Relaxed structures: CoAgGaSb

In CoAgGaSb, every Ga atom was replaced by Mg, In or Sn. Each began in the structure of CoAgGaSb, and the atoms and the lattice relaxed within its symmetry.

CoAgSnSb (Pmn21), held on the lattice of CoAgGaSb, relaxed in PBE:
{"group": "Pmn2_1", "cell": {"a": 3.811, "b": 7.081, "c": 5.206}, "sites": [["Ag", "2a", 0, 0.322, 0.6456], ["Co", "2a", 0, 0.8116, 0.8472], ["Sb", "2a", 0, 0.9374, 0.3672], ["Sn", "2a", 0, 0.3913, 0.1401]]}
